Relaxed structures: SnGe3Si10

In SnGe3Si10, one Si atom in 30 (site 7 of 10) was replaced by C, P or In. All runs used one cell of 42 atoms, in which the atoms and the lattice relaxed.

SnGe3Si10 (R3m), relaxed in HSE06:
{"group": "R3m", "cell": {"a": 3.93, "c": 67.697}, "sites": [["Ge", "3a", 0, 0, 0.2171], ["Ge", "3a", 0, 0, 0.6437], ["Ge", "3a", 0, 0, 0.8174], ["Si", "3a", 0, 0, 0.0697], ["Si", "3a", 0, 0, 0.1045], ["Si", "3a", 0, 0, 0.2527], ["Si", "3a", 0, 0, 0.357], ["Si", "3a", 0, 0, 0.3919], ["Si", "3a", 0, 0, 0.5385], ["Si", "3a", 0, 0, 0.6793], ["Si", "3a", 0, 0, 0.7823], ["Si", "3a", 0, 0, 0.9304], ["Si", "3a", 0, 0, 0.9652], ["Sn", "3a", 0, 0, 0.5004]]}

C substituting for Si (site 7 of 10) in SnGe3Si10 (R3m), 1 in 30, relaxed in r2SCAN:
42
Lattice="5.837 -3.37 0 0 -6.7399 0 1.9457 -1.1234 -22.3844" pbc="T T T"
Si 3.891 -6.784 -21.433
Si 1.984 -3.348 -21.433
Si 5.799 -3.348 -21.435
Si 1.945 -5.617 -20.783
Si 5.837 -5.616 -20.783
Si 3.891 -2.247 -20.458
Si 1.945 -5.617 -18.466
Si 5.837 -5.616 -18.466
C 3.891 -2.247 -18.471
Si 5.577 -8.014 -17.839
Si 3.891 -4.193 -17.839
Si 2.206 -1.274 -17.838
Si 5.79 -7.89 -15.484
Si 3.891 -4.439 -15.484
Si 1.993 -1.15 -15.483
Si 3.892 -6.712 -14.717
Si 1.922 -3.384 -14.717
Si 5.86 -3.383 -14.717
Ge 3.893 -6.71 -12.338
Ge 1.921 -3.386 -12.338
Ge 5.861 -3.384 -12.338
Sn 1.946 -5.619 -11.171
Sn 5.839 -5.616 -11.171
Sn 3.89 -2.246 -11.242
Si 1.946 -5.619 -8.596
Si 5.839 -5.615 -8.596
Si 3.889 -2.245 -8.64
Ge 5.83 -7.867 -7.801
Ge 3.891 -4.486 -7.801
Ge 1.952 -1.127 -7.786
Si 5.834 -7.865 -5.394
Si 3.891 -4.49 -5.394
Si 1.949 -1.125 -5.372
Si 3.899 -6.734 -4.623
Si 1.944 -3.38 -4.623
Si 5.831 -3.367 -4.622
Si 3.907 -6.73 -2.269
Si 1.945 -3.388 -2.269
Si 5.823 -3.362 -2.269
Ge 1.946 -5.648 -1.455
Ge 5.865 -5.601 -1.455
Ge 3.864 -2.231 -1.458

C substituting for Si (site 7 of 10) in SnGe3Si10 (R3m), 1 in 30, relaxed in PBEsol:
42
Lattice="5.818 -3.359 -0.0003 -0.0002 -6.7185 -0.0001 1.9401 -1.1201 -22.3567" pbc="T T T"
Si 3.879 -6.766 -21.392
Si 1.981 -3.336 -21.392
Si 5.777 -3.335 -21.395
Si 1.939 -5.599 -20.754
Si 5.819 -5.598 -20.754
Si 3.879 -2.24 -20.424
Si 1.94 -5.599 -18.437
Si 5.819 -5.599 -18.437
C 3.879 -2.24 -18.45
Si 5.549 -7.994 -17.843
Si 3.879 -4.169 -17.842
Si 2.209 -1.275 -17.841
Si 5.771 -7.866 -15.494
Si 3.879 -4.424 -15.494
Si 1.988 -1.148 -15.492
Si 3.88 -6.687 -14.732
Si 1.913 -3.376 -14.731
Si 5.845 -3.375 -14.732
Ge 3.881 -6.682 -12.35
Ge 5.848 -3.376 -12.35
Ge 1.909 -3.38 -12.35
Sn 3.877 -2.238 -11.225
Sn 1.94 -5.602 -11.138
Sn 5.821 -5.597 -11.138
Si 1.939 -5.602 -8.572
Si 5.821 -5.597 -8.572
Si 3.876 -2.238 -8.63
Ge 5.809 -7.843 -7.779
Ge 3.879 -4.468 -7.779
Ge 1.949 -1.125 -7.759
Si 5.814 -7.84 -5.375
Si 3.879 -4.474 -5.375
Si 1.944 -1.122 -5.347
Si 3.887 -6.711 -4.603
Si 1.937 -3.37 -4.603
Si 5.812 -3.356 -4.603
Si 3.897 -6.706 -2.254
Si 1.938 -3.381 -2.254
Si 5.802 -3.35 -2.254
Ge 1.939 -5.633 -1.438
Ge 5.848 -5.581 -1.438
Ge 3.849 -2.222 -1.443

C substituting for Si (site 7 of 10) in SnGe3Si10 (R3m), 1 in 30, relaxed in HSE06:
42
Lattice="5.8348 -3.3687 0.0001 0.0001 -6.7373 0 1.9448 -1.1228 -22.37" pbc="T T T"
Si 3.89 -6.782 -21.413
Si 1.984 -3.346 -21.413
Si 5.795 -3.346 -21.415
Si 1.944 -5.614 -20.767
Si 5.835 -5.614 -20.767
Si 3.89 -2.246 -20.435
Si 1.945 -5.615 -18.452
Si 5.835 -5.614 -18.452
C 3.89 -2.246 -18.456
Si 5.57 -8.013 -17.828
Si 3.89 -4.186 -17.828
Si 2.21 -1.276 -17.828
Si 5.787 -7.888 -15.476
Si 3.89 -4.437 -15.476
Si 1.992 -1.15 -15.475
Si 3.89 -6.709 -14.711
Si 1.92 -3.383 -14.711
Si 5.859 -3.383 -14.711
Ge 3.891 -6.707 -12.329
Ge 1.919 -3.385 -12.329
Ge 5.859 -3.383 -12.33
Sn 1.945 -5.616 -11.165
Sn 5.837 -5.614 -11.165
Sn 3.888 -2.245 -11.239
Si 1.945 -5.617 -8.595
Si 5.837 -5.613 -8.595
Si 3.888 -2.244 -8.641
Ge 5.828 -7.864 -7.798
Ge 3.89 -4.483 -7.798
Ge 1.952 -1.127 -7.783
Si 5.832 -7.862 -5.391
Si 3.89 -4.488 -5.391
Si 1.948 -1.125 -5.368
Si 3.897 -6.731 -4.62
Si 1.943 -3.378 -4.62
Si 5.829 -3.365 -4.62
Si 3.906 -6.727 -2.268
Si 1.944 -3.388 -2.268
Si 5.82 -3.36 -2.268
Ge 1.945 -5.647 -1.451
Ge 5.863 -5.598 -1.45
Ge 3.862 -2.23 -1.453

P substituting for Si (site 7 of 10) in SnGe3Si10 (R3m), 1 in 30, relaxed in r2SCAN:
42
Lattice="5.8982 -3.4053 0 0.0001 -6.8104 0 1.966 -1.1351 -22.4335" pbc="T T T"
Si 3.932 -6.809 -21.543
Si 1.965 -3.406 -21.543
Si 5.899 -3.406 -21.543
Si 1.966 -5.675 -20.843
Si 5.898 -5.675 -20.843
Si 3.932 -2.27 -20.804
Si 1.966 -5.675 -18.512
Si 5.898 -5.675 -18.512
P 3.932 -2.27 -18.479
Si 5.9 -7.945 -17.775
Si 3.932 -4.542 -17.775
Si 1.965 -1.134 -17.775
Si 5.885 -7.953 -15.425
Si 3.932 -4.526 -15.425
Si 1.979 -1.142 -15.425
Si 3.932 -6.803 -14.695
Si 1.96 -3.409 -14.695
Si 5.904 -3.409 -14.695
Ge 3.933 -6.803 -12.315
Ge 1.96 -3.409 -12.315
Ge 5.904 -3.409 -12.315
Sn 1.966 -5.676 -11.202
Sn 5.899 -5.675 -11.202
Sn 3.932 -2.27 -11.22
Si 1.966 -5.676 -8.619
Si 5.899 -5.675 -8.619
Si 3.931 -2.27 -8.63
Ge 5.897 -7.946 -7.826
Ge 3.932 -4.539 -7.826
Ge 1.968 -1.136 -7.821
Si 5.897 -7.946 -5.416
Si 3.932 -4.539 -5.416
Si 1.967 -1.136 -5.408
Si 3.935 -6.808 -4.665
Si 1.966 -3.409 -4.665
Si 5.896 -3.404 -4.665
Si 3.937 -6.807 -2.311
Si 1.966 -3.411 -2.311
Si 5.893 -3.403 -2.311
Ge 1.966 -5.687 -1.516
Ge 5.909 -5.669 -1.516
Ge 3.922 -2.264 -1.517

P substituting for Si (site 7 of 10) in SnGe3Si10 (R3m), 1 in 30, relaxed in PBEsol:
42
Lattice="5.8823 -3.3961 0 0.0004 -6.7917 0 1.9608 -1.1321 -22.4068" pbc="T T T"
Si 3.922 -6.791 -21.515
Si 1.96 -3.396 -21.515
Si 5.883 -3.397 -21.515
Si 1.961 -5.66 -20.821
Si 5.883 -5.66 -20.821
Si 3.922 -2.264 -20.779
Si 1.961 -5.66 -18.493
Si 5.882 -5.66 -18.493
P 3.922 -2.264 -18.461
Si 5.879 -7.926 -17.761
Si 3.922 -4.524 -17.761
Si 1.965 -1.134 -17.761
Si 5.868 -7.932 -15.415
Si 3.922 -4.511 -15.415
Si 1.975 -1.14 -15.415
Si 3.922 -6.782 -14.692
Si 1.953 -3.401 -14.692
Si 5.89 -3.401 -14.692
Ge 3.922 -6.782 -12.311
Ge 1.953 -3.401 -12.311
Ge 5.889 -3.4 -12.311
Sn 1.961 -5.661 -11.175
Sn 5.883 -5.66 -11.175
Sn 3.921 -2.264 -11.198
Si 1.961 -5.661 -8.602
Si 5.883 -5.659 -8.602
Si 3.921 -2.264 -8.616
Ge 5.88 -7.925 -7.809
Ge 3.922 -4.525 -7.809
Ge 1.963 -1.133 -7.802
Si 5.881 -7.925 -5.401
Si 3.922 -4.527 -5.401
Si 1.962 -1.133 -5.392
Si 3.925 -6.789 -4.655
Si 1.96 -3.4 -4.655
Si 5.88 -3.395 -4.655
Si 3.928 -6.788 -2.306
Si 1.961 -3.403 -2.306
Si 5.877 -3.393 -2.306
Ge 1.961 -5.673 -1.512
Ge 5.894 -5.653 -1.512
Ge 3.91 -2.258 -1.513

P substituting for Si (site 7 of 10) in SnGe3Si10 (R3m), 1 in 30, relaxed in HSE06:
42
Lattice="5.8993 -3.406 0 0 -6.8119 0 1.9664 -1.1353 -22.4086" pbc="T T T"
Si 3.933 -6.811 -21.511
Si 1.965 -3.407 -21.511
Si 5.9 -3.407 -21.511
Si 1.966 -5.677 -20.817
Si 5.899 -5.676 -20.817
Si 3.933 -2.271 -20.773
Si 1.966 -5.677 -18.489
Si 5.899 -5.676 -18.489
P 3.933 -2.271 -18.453
Si 5.898 -7.948 -17.756
Si 3.933 -4.54 -17.756
Si 1.967 -1.136 -17.756
Si 5.886 -7.955 -15.407
Si 3.933 -4.525 -15.407
Si 1.98 -1.143 -15.407
Si 3.933 -6.804 -14.681
Si 1.959 -3.41 -14.681
Si 5.906 -3.41 -14.681
Ge 3.933 -6.804 -12.298
Ge 1.96 -3.41 -12.298
Ge 5.905 -3.409 -12.298
Sn 1.966 -5.677 -11.197
Sn 5.9 -5.676 -11.197
Sn 3.932 -2.27 -11.216
Si 1.966 -5.677 -8.618
Si 5.9 -5.676 -8.618
Si 3.932 -2.27 -8.629
Ge 5.898 -7.948 -7.822
Ge 3.933 -4.539 -7.822
Ge 1.968 -1.136 -7.817
Si 5.898 -7.948 -5.411
Si 3.933 -4.54 -5.411
Si 1.967 -1.136 -5.403
Si 3.936 -6.81 -4.66
Si 1.966 -3.409 -4.66
Si 5.897 -3.405 -4.66
Si 3.938 -6.809 -2.307
Si 1.966 -3.412 -2.307
Si 5.894 -3.403 -2.307
Ge 1.966 -5.689 -1.511
Ge 5.91 -5.67 -1.511
Ge 3.922 -2.264 -1.511

In substituting for Si (site 7 of 10) in SnGe3Si10 (R3m), 1 in 30, relaxed in r2SCAN:
42
Lattice="5.9116 -3.413 0.0003 0 -6.8261 0.0001 1.9699 -1.1373 -22.7462" pbc="T T T"
Si 3.94 -6.818 -21.937
Si 1.963 -3.416 -21.937
Si 5.917 -3.416 -21.936
Si 3.94 -2.275 -21.297
Si 1.97 -5.688 -21.143
Si 5.911 -5.688 -21.142
In 3.941 -2.275 -18.751
Si 1.97 -5.688 -18.748
Si 5.911 -5.688 -18.748
Si 6.044 -7.887 -17.947
Si 3.941 -4.704 -17.947
Si 1.837 -1.061 -17.948
Si 5.939 -7.948 -15.598
Si 3.941 -4.582 -15.598
Si 1.943 -1.122 -15.599
Si 3.94 -6.841 -14.844
Si 1.983 -3.405 -14.844
Si 5.899 -3.406 -14.844
Ge 3.94 -6.847 -12.457
Ge 1.988 -3.402 -12.457
Ge 5.895 -3.403 -12.457
Sn 1.97 -5.687 -11.317
Sn 5.91 -5.689 -11.317
Sn 3.942 -2.276 -11.269
Si 1.97 -5.687 -8.722
Si 5.91 -5.689 -8.722
Si 3.942 -2.276 -8.691
Ge 5.916 -7.961 -7.91
Ge 3.941 -4.556 -7.91
Ge 1.966 -1.135 -7.921
Si 5.913 -7.962 -5.495
Si 3.941 -4.553 -5.496
Si 1.968 -1.136 -5.512
Si 3.935 -6.83 -4.754
Si 1.971 -3.406 -4.754
Si 5.916 -3.415 -4.754
Si 3.93 -6.833 -2.398
Si 1.971 -3.4 -2.398
Si 5.921 -3.419 -2.398
Ge 1.97 -5.667 -1.602
Ge 5.893 -5.699 -1.602
Ge 3.959 -2.286 -1.6

In substituting for Si (site 7 of 10) in SnGe3Si10 (R3m), 1 in 30, relaxed in PBEsol:
42
Lattice="5.8977 -3.405 0.0003 -0.0003 -6.8105 0.0001 1.9652 -1.1346 -22.7081" pbc="T T T"
Si 3.931 -6.801 -21.895
Si 1.957 -3.409 -21.895
Si 5.904 -3.409 -21.893
Si 3.93 -2.269 -21.256
Si 1.965 -5.674 -21.105
Si 5.896 -5.675 -21.105
Si 1.966 -5.675 -18.72
Si 5.897 -5.675 -18.72
In 3.932 -2.27 -18.715
Si 6.029 -7.869 -17.926
Si 3.931 -4.692 -17.927
Si 1.833 -1.059 -17.928
Si 5.925 -7.93 -15.582
Si 3.932 -4.572 -15.582
Si 1.938 -1.119 -15.583
Si 3.931 -6.827 -14.833
Si 1.98 -3.396 -14.833
Si 5.884 -3.397 -14.833
Ge 3.93 -6.836 -12.446
Ge 1.988 -3.391 -12.447
Ge 5.878 -3.394 -12.446
Sn 1.966 -5.673 -11.295
Sn 5.895 -5.676 -11.295
Sn 3.934 -2.271 -11.236
Si 1.965 -5.673 -8.707
Si 5.895 -5.676 -8.707
Si 3.933 -2.271 -8.667
Ge 5.903 -7.942 -7.889
Ge 3.931 -4.547 -7.889
Ge 1.959 -1.131 -7.904
Si 5.9 -7.943 -5.478
Si 3.931 -4.543 -5.478
Si 1.963 -1.133 -5.498
Si 3.925 -6.816 -4.742
Si 1.967 -3.397 -4.742
Si 5.902 -3.407 -4.742
Si 3.919 -6.818 -2.39
Si 1.966 -3.39 -2.391
Si 5.909 -3.411 -2.39
Ge 1.965 -5.653 -1.595
Ge 5.878 -5.686 -1.595
Ge 3.95 -2.281 -1.592

In substituting for Si (site 7 of 10) in SnGe3Si10 (R3m), 1 in 30, relaxed in HSE06:
42
Lattice="5.9085 -3.4113 0.0001 0 -6.8225 0.0001 1.9692 -1.1369 -22.7514" pbc="T T T"
Si 3.939 -6.814 -21.941
Si 1.962 -3.415 -21.941
Si 5.915 -3.415 -21.939
Si 3.938 -2.274 -21.3
Si 1.969 -5.685 -21.146
Si 5.908 -5.685 -21.146
Si 1.97 -5.685 -18.754
Si 5.908 -5.686 -18.754
In 3.939 -2.274 -18.757
Si 6.042 -7.883 -17.952
Si 3.939 -4.702 -17.952
Si 1.836 -1.06 -17.953
Si 5.936 -7.943 -15.605
Si 3.939 -4.581 -15.605
Si 1.941 -1.121 -15.606
Si 3.939 -6.839 -14.854
Si 1.983 -3.403 -14.854
Si 5.895 -3.403 -14.854
Ge 3.938 -6.844 -12.463
Ge 1.988 -3.399 -12.463
Ge 5.891 -3.401 -12.463
Sn 1.969 -5.684 -11.315
Sn 5.907 -5.686 -11.315
Sn 3.94 -2.275 -11.266
Si 1.969 -5.684 -8.725
Si 5.907 -5.686 -8.725
Si 3.94 -2.275 -8.693
Ge 5.913 -7.957 -7.909
Ge 3.939 -4.554 -7.909
Ge 1.965 -1.134 -7.921
Si 5.911 -7.958 -5.494
Si 3.939 -4.551 -5.494
Si 1.967 -1.136 -5.511
Si 3.933 -6.827 -4.754
Si 1.971 -3.404 -4.754
Si 5.913 -3.414 -4.754
Si 3.928 -6.83 -2.4
Si 1.97 -3.398 -2.4
Si 5.919 -3.417 -2.4
Ge 1.969 -5.664 -1.601
Ge 5.89 -5.696 -1.601
Ge 3.957 -2.285 -1.599
